Relaxed structures: Cu

Biaxial strain was applied to pure Cu in the (0001) plane. Positive strain is tensile. The atoms and the rest of the lattice relaxed, so that the only stress is the imposed one.

Cu (P63/mmc), -1.6% biaxial strain in the (0001) plane, relaxed in PBEsol (VASP):
{"group": "P6_3/mmc", "cell": {"a": 2.484, "c": 4.167}, "sites": [["Cu", "2c", "1/3", "2/3", 0.25]]}

Cu (P63/mmc), -0.8% biaxial strain in the (0001) plane, relaxed in PBEsol (VASP):
{"group": "P6_3/mmc", "cell": {"a": 2.504, "c": 4.143}, "sites": [["Cu", "2c", "1/3", "2/3", 0.25]]}

Cu (P63/mmc), +0.8% biaxial strain in the (0001) plane, relaxed in PBEsol (VASP):
{"group": "P6_3/mmc", "cell": {"a": 2.544, "c": 4.098}, "sites": [["Cu", "2c", "1/3", "2/3", 0.25]]}

Cu (P63/mmc), +1.6% biaxial strain in the (0001) plane, relaxed in PBEsol (VASP):
{"group": "P6_3/mmc", "cell": {"a": 2.564, "c": 4.076}, "sites": [["Cu", "2c", "1/3", "2/3", 0.25]]}

Cu (P63/mmc), +1.6% biaxial strain in the (0001) plane, other dimensions held, relaxed in PBEsol (VASP):
{"group": "P6_3/mmc", "cell": {"a": 2.564, "c": 4.12}, "sites": [["Cu", "2c", "1/3", "2/3", 0.25]]}
